Relaxed structures from a DFT study of C on B's site in BAs (F-43m); neutral

They can include metastable forms, forms that only their symmetry keeps from distorting, and reference structures, such as a clean host or a free molecule. Many lattices were held, and may come from another functional.

A supercell with the defect (32 As, 31 B and 1 C atoms, net moment 1 μB), relaxed in r2SCAN:
64
Lattice="0 9.573 0 -9.573 0 0 0 0 9.573" pbc="T T T"
B -4.787 0 0
C 0 0 0
B -2.386 2.386 0.007
B -4.787 4.786 0
B 0 4.786 0
B -7.187 7.187 0.007
As -8.374 1.199 1.199
As -3.59 1.199 1.198
As -5.988 3.585 1.197
As -1.199 3.59 1.198
As -8.374 5.983 1.198
As -3.585 5.988 1.197
As -5.983 8.374 1.198
As -1.199 8.374 1.199
B -2.386 0.007 2.385
B -4.789 2.393 2.393
B -0.007 2.386 2.385
B -7.18 4.784 2.393
B -2.393 4.788 2.393
B -9.566 7.187 2.385
B -4.785 7.18 2.393
B -7.187 9.566 2.385
As -5.988 1.197 3.585
As -1.199 1.199 3.59
As -8.376 3.585 3.585
As -3.59 3.59 3.59
As -5.983 5.983 3.59
As -1.197 5.988 3.585
As -8.374 8.374 3.59
As -3.585 8.376 3.585
B -4.787 0 4.786
B 0 0 4.786
B -7.18 2.393 4.784
B -2.393 2.393 4.788
B -4.787 4.786 4.786
B 0 4.787 4.786
B -7.18 7.18 4.788
B -2.393 7.18 4.784
As -8.374 1.199 5.983
As -3.585 1.197 5.988
As -5.983 3.59 5.983
As -1.197 3.585 5.988
As -8.376 5.988 5.988
As -3.59 5.983 5.983
As -5.988 8.376 5.988
As -1.199 8.374 5.983
B -7.187 0.007 7.187
B -9.566 2.386 7.187
B -4.785 2.393 7.18
B -7.18 4.788 7.18
B -2.393 4.785 7.18
B -4.789 7.18 7.18
B -0.007 7.187 7.187
B -2.386 9.566 7.187
As -5.983 1.199 8.374
As -1.199 1.199 8.374
As -8.374 3.59 8.374
As -3.585 3.585 8.375
As -5.988 5.988 8.375
As -1.199 5.983 8.374
As -8.374 8.374 8.374
As -3.59 8.374 8.374
B -7.187 2.386 9.566
B -2.386 7.187 9.566

A supercell with the defect (108 As, 107 B and 1 C atoms, net moment 1 μB), relaxed in r2SCAN:
216
Lattice="0 14.3596 0 -14.3596 0 0 0 0 14.3596" pbc="T T T"
B -9.575 -0.001 0.001
B -4.785 0 0
B -7.179 2.393 0
B -2.387 2.385 0.007
B -4.785 4.786 0.001
B -0.001 4.785 0.001
B -11.967 7.18 0
B -7.179 7.18 -0.001
B -2.392 7.18 0
B -9.573 9.575 0.001
B 0 9.574 0
B -11.975 11.973 0.007
B -7.18 11.967 0
C -0.002 14.358 0.002
As -13.163 1.196 1.207
As -8.377 1.195 1.197
As -3.592 1.2 1.199
As -10.778 3.582 1.198
As -5.984 3.59 1.197
As -1.2 3.589 1.2
As -13.164 5.983 1.197
As -8.378 5.982 1.197
As -3.59 5.984 1.197
As -10.77 8.375 1.197
As -5.981 8.378 1.197
As -1.196 8.376 1.196
As -13.16 10.767 1.199
As -8.376 10.77 1.197
As -3.582 10.778 1.197
As -10.771 13.159 1.2
As -5.984 13.163 1.196
As -1.192 13.167 1.192
B -7.18 0 2.392
B -2.382 0.014 2.382
B -9.575 2.391 2.391
B -4.788 2.395 2.394
B -0.007 2.385 2.387
B -11.968 4.784 2.391
B -7.18 4.786 2.392
B -2.394 4.789 2.394
B -9.573 7.18 2.392
B -4.785 7.181 2.392
B 0 7.18 2.392
B -11.965 9.572 2.394
B -7.179 9.574 2.392
B -2.391 9.577 2.391
B -14.346 11.978 2.382
B -9.571 11.965 2.394
B -4.782 11.969 2.391
B -11.975 14.352 2.387
As -10.775 1.196 3.584
As -5.984 1.197 3.59
As -1.199 1.2 3.592
As -13.163 3.584 3.584
As -8.378 3.589 3.589
As -3.591 3.591 3.591
As -10.771 5.982 3.589
As -5.983 5.984 3.59
As -1.197 5.984 3.59
As -13.163 8.376 3.59
As -8.376 8.376 3.59
As -3.589 8.378 3.589
As -10.769 10.769 3.591
As -5.981 10.771 3.589
As -1.197 10.778 3.582
As -13.16 13.161 3.592
As -8.376 13.162 3.59
As -3.582 13.163 3.582
B -9.573 -0.001 4.785
B -4.782 0.004 4.782
B 0 0 4.785
B -11.968 2.391 4.783
B -7.18 2.393 4.786
B -2.394 2.395 4.788
B -9.573 4.786 4.785
B -4.787 4.788 4.787
B -0.001 4.786 4.785
B -11.967 7.179 4.786
B -7.179 7.18 4.786
B -2.392 7.181 4.785
B -14.356 9.577 4.782
B -9.571 9.573 4.787
B -4.785 9.575 4.785
B -11.965 11.966 4.788
B -7.179 11.967 4.785
B -2.391 11.969 4.782
As -13.164 1.196 5.983
As -8.378 1.195 5.982
As -3.59 1.197 5.984
As -10.771 3.588 5.982
As -5.984 3.589 5.984
As -1.197 3.59 5.984
As -13.165 5.982 5.982
As -8.377 5.983 5.983
As -3.59 5.984 5.983
As -10.77 8.376 5.984
As -5.983 8.377 5.983
As -1.197 8.378 5.981
As -13.163 10.77 5.984
As -8.376 10.77 5.983
As -3.589 10.771 5.981
As -10.77 13.163 5.984
As -5.981 13.163 5.981
As -1.196 13.163 5.984
B -11.967 0 7.179
B -7.179 0.001 7.179
B -2.392 0 7.18
B -9.573 2.393 7.179
B -4.786 2.393 7.18
B 0 2.393 7.179
B -11.967 4.786 7.179
B -7.179 4.787 7.179
B -2.392 4.786 7.18
B -9.573 7.18 7.179
B -4.786 7.18 7.179
B 0.001 7.18 7.179
B -11.967 9.574 7.18
B -7.179 9.574 7.179
B -2.392 9.574 7.179
B -9.573 11.967 7.18
B -4.785 11.967 7.179
B 0 11.967 7.18
As -10.771 1.196 8.376
As -5.982 1.195 8.378
As -1.197 1.195 8.377
As -13.163 3.589 8.376
As -8.376 3.589 8.376
As -3.589 3.589 8.378
As -10.77 5.983 8.376
As -5.983 5.983 8.377
As -1.197 5.982 8.378
As -13.165 8.378 8.378
As -8.377 8.377 8.377
As -3.59 8.376 8.376
As -10.771 10.771 8.378
As -5.983 10.77 8.376
As -1.197 10.77 8.376
As -13.164 13.163 8.377
As -8.378 13.162 8.378
As -3.59 13.162 8.376
B -9.576 0.002 9.576
B -4.785 -0.001 9.573
B -0.001 -0.001 9.575
B -11.966 2.394 9.573
B -7.179 2.393 9.573
B -2.391 2.391 9.575
B -14.358 4.784 9.576
B -9.572 4.787 9.572
B -4.785 4.786 9.573
B -11.967 7.181 9.573
B -7.179 7.18 9.573
B -2.392 7.18 9.573
B -9.573 9.574 9.573
B -4.787 9.573 9.571
B -0.001 9.575 9.573
B -11.968 11.968 9.575
B -7.18 11.967 9.573
B -2.394 11.965 9.571
As -13.162 1.197 10.771
As -8.376 1.196 10.771
As -3.584 1.196 10.775
As -10.77 3.59 10.77
As -5.982 3.588 10.771
As -1.198 3.582 10.778
As -13.163 5.983 10.771
As -8.376 5.983 10.77
As -3.589 5.982 10.771
As -10.771 8.378 10.771
As -5.984 8.376 10.77
As -1.197 8.375 10.77
As -13.163 10.776 10.775
As -8.378 10.771 10.771
As -3.591 10.769 10.769
As -10.778 13.162 10.778
As -5.984 13.163 10.77
As -1.2 13.159 10.771
B -11.976 0.008 11.976
B -7.179 0 11.967
B -14.352 2.384 11.976
B -9.573 2.394 11.966
B -4.783 2.391 11.968
B -11.966 4.787 11.966
B -7.179 4.786 11.967
B -2.391 4.784 11.968
B -9.573 7.181 11.967
B -4.786 7.179 11.967
B 0 7.18 11.967
B -11.968 9.576 11.968
B -7.18 9.574 11.967
B -2.394 9.572 11.965
B -9.575 11.968 11.968
B -4.788 11.966 11.965
B -0.007 11.973 11.975
B -2.387 14.352 11.975
As -10.771 1.197 13.162
As -5.983 1.196 13.164
As -1.207 1.196 13.163
As -13.162 3.588 13.162
As -8.376 3.589 13.163
As -3.584 3.584 13.163
As -10.771 5.983 13.163
As -5.982 5.982 13.165
As -1.197 5.983 13.164
As -13.164 8.377 13.164
As -8.378 8.378 13.165
As -3.59 8.376 13.163
As -10.775 10.776 13.163
As -5.984 10.77 13.163
As -1.199 10.767 13.16
As -13.163 13.153 13.163
As -8.377 13.163 13.164
As -3.592 13.161 13.16
B -2.382 11.978 14.346
B -11.976 2.384 14.352
B -9.576 4.784 14.358
B -4.782 9.577 14.356

A supercell with the defect (32 As, 31 B and 1 C atoms, net moment 1 μB), relaxed in HSE06 with r2SCAN's correction to the forces for the k-mesh:
64
Lattice="0 9.5368 0 -9.5368 0 0 0 0 9.5368" pbc="T T T"
B -2.375 2.377 0.007
B -4.768 4.769 0
B -7.16 7.162 0.007
As -8.347 1.19 1.191
As -3.578 1.193 1.195
As -5.968 3.569 1.194
As -1.195 3.576 1.195
As -8.344 5.959 1.195
As -3.572 5.965 1.194
As -5.961 8.341 1.195
As -1.192 8.344 1.192
B -2.375 0.009 2.375
B -4.769 2.385 2.383
B -0.007 2.377 2.375
B -7.152 4.768 2.383
B -2.383 4.772 2.383
B -9.528 7.162 2.375
B -4.765 7.154 2.383
B -7.16 9.53 2.374
As -5.967 1.192 3.571
As -1.195 1.193 3.577
As -8.345 3.57 3.571
As -3.577 3.575 3.577
As -5.961 5.959 3.577
As -1.194 5.965 3.572
As -8.344 8.341 3.577
As -3.572 8.343 3.572
B -9.536 0.001 4.767
B -4.768 0 4.768
B -7.152 2.385 4.765
B -2.383 2.385 4.769
B -4.767 4.769 4.767
B 0 4.769 4.768
B -7.152 7.154 4.769
B -2.383 7.154 4.765
As -8.343 1.193 5.961
As -3.571 1.192 5.967
As -5.961 3.575 5.961
As -1.194 3.569 5.968
As -8.345 5.965 5.967
As -3.577 5.959 5.961
As -5.968 8.343 5.968
As -1.195 8.341 5.961
B -7.16 0.009 7.16
B -9.527 2.377 7.16
B -4.765 2.385 7.152
B -7.152 4.772 7.152
B -2.383 4.768 7.152
B -4.769 7.154 7.152
B -0.007 7.162 7.16
B -2.375 9.53 7.16
As -5.961 1.193 8.343
As -1.191 1.19 8.347
As -8.343 3.576 8.343
As -3.571 3.57 8.345
As -5.967 5.965 8.345
As -1.195 5.959 8.344
As -8.347 8.346 8.347
As -3.577 8.342 8.344
C -9.535 0.001 9.535
B -4.767 0.001 9.536
B -7.16 2.377 9.528
B -9.536 4.77 9.536
B -2.375 7.162 9.528

A supercell with the defect (32 As, 31 B and 1 C atoms, net moment 1 μB), relaxed in PBEsol with r2SCAN's correction to the forces for the k-mesh:
64
Lattice="0 9.5552 0 -9.5552 0 0 0 0 9.5552" pbc="T T T"
B -2.379 2.381 0.007
B -4.777 4.778 0
B -7.174 7.176 0.007
As -8.362 1.194 1.191
As -3.585 1.195 1.198
As -5.979 3.576 1.197
As -1.198 3.583 1.198
As -8.36 5.97 1.198
As -3.579 5.976 1.197
As -5.972 8.357 1.198
As -1.199 8.356 1.199
B -2.381 0.009 2.381
B -4.778 2.389 2.388
B -0.008 2.381 2.379
B -7.166 4.777 2.388
B -2.388 4.781 2.388
B -9.546 7.174 2.381
B -4.774 7.167 2.388
B -7.174 9.548 2.379
As -5.979 1.195 3.578
As -1.198 1.195 3.585
As -8.361 3.577 3.578
As -3.584 3.582 3.584
As -5.973 5.971 3.584
As -1.197 5.976 3.579
As -8.36 8.357 3.585
As -3.579 8.358 3.579
B -9.554 0.001 4.776
B -4.777 0 4.777
B -7.165 2.39 4.773
B -2.388 2.389 4.778
B -4.776 4.779 4.776
B 0 4.778 4.777
B -7.166 7.167 4.778
B -2.388 7.167 4.774
As -8.359 1.196 5.971
As -3.578 1.195 5.979
As -5.973 3.583 5.973
As -1.197 3.576 5.979
As -8.361 5.977 5.979
As -3.584 5.971 5.973
As -5.979 8.358 5.979
As -1.198 8.357 5.972
B -7.173 0.011 7.173
B -9.544 2.382 7.173
B -4.773 2.39 7.165
B -7.165 4.782 7.165
B -2.388 4.778 7.166
B -4.778 7.167 7.166
B -0.007 7.176 7.174
B -2.379 9.548 7.174
As -5.971 1.196 8.359
As -1.191 1.193 8.362
As -8.359 3.584 8.359
As -3.578 3.577 8.361
As -5.979 5.977 8.361
As -1.198 5.971 8.36
As -8.362 8.364 8.362
As -3.585 8.357 8.36
B -7.173 2.382 9.545
B -2.381 7.175 9.547
C -9.554 0.001 9.554
B -4.776 0.001 9.554
B -9.554 4.779 9.554
